Orthorhombic Sn3PbSeS3 from first principles

This crystal was built from PbSe (Fm-3m) by replacing 75% of the Pb by Sn in an ordered pattern, then replacing 75% of the Se by S in an ordered pattern, then rearranging the Se and S atoms into a pattern of space group Immm.

We optimised the atoms and lattice with plane-wave r2SCAN in our DFT code, keeping the symmetry. For comparison we relaxed it with PBEsol (our DFT code) and the machine-learned potential SevenNet-l3i5.

Computing times, on virtual CPUs of a shared Intel Xeon (Granite Rapids) server
Method | k-points | One run
r2SCAN (our DFT code) | 4×4×4 | 1.9 min on 2 CPUs
r2SCAN (VASP) | 4×4×4 | not given
PBEsol (our DFT code) | 4×4×4 | 2.1 min on 1 CPU
r2SCAN+rVV10+SOC (our DFT code) | 4×4×4 | 6.2 min on 4 CPUs
HSE06 (VASP) | 2×2×2 | not given
SevenNet-l3i5 | n/a | under 1 s on 1 CPU
One run is the wall time to compute the 16-atom cell from scratch, at fixed geometry with those k-points, plus any analysis of its bands, orbitals and charges, which differs between methods.

A machine-learned potential finds that this structure, once disturbed, distorts and gains at least 10 meV per atom. The formation energy's elemental references include the S8 molecule.

Formation energy (eV/atom): r2SCAN gives −0.473, PBEsol gives −0.482, SevenNet-l3i5 gives −0.442
Volume per atom (Å³): r2SCAN gives 25.74, PBEsol gives 24.84, SevenNet-l3i5 gives 26.12
Bulk modulus (GPa): PBEsol gives 60, SevenNet-l3i5 gives 53
Shear modulus (GPa): PBEsol gives 32, SevenNet-l3i5 gives 23
Debye temperature from elasticity (K): PBEsol gives 258, SevenNet-l3i5 gives 220

It has no band gap in r2SCAN.

The polar vibrations of monochalcogenides of Ge, Sn or Pb are sensitive to the pseudopotential, the basis and, with a narrow gap or none, the k-mesh. Under one functional, two programs can differ on them by tens of cm⁻¹, and even on whether the cell is stable, so a difference between methods needn't come from the functional. At 0 K, PBEsol finds it unstable, with imaginary vibration at the zone centre (down to 71i cm⁻¹).

The crystal is orthorhombic (Immm). Its primitive cell in fractional coordinates:
a, b, c = 8.351, 8.344, 8.353 Å; α, β, γ = 60.03°, 60.01°, 90°
Se 0.75 0.25 0.5
Se 0.25 0.25 0.5
S 0.25 0.75 0.5
S 0.75 0.75 0.5
S 0.75 0.25 0
S 0.25 0.75 0
S 0.75 0.75 0
S 0.25 0.25 0
Sn 0.9969 0.9969 0.0062
Sn 0.5031 0.5031 0.9938
Sn 0.9998 0.9937 0.5
Sn 0.5002 0.5063 0.5
Sn 0.9998 0.5063 0.5
Sn 0.5002 0.9937 0.5
Pb 0.4964 0.9964 0.0071
Pb 0.0036 0.5036 0.9929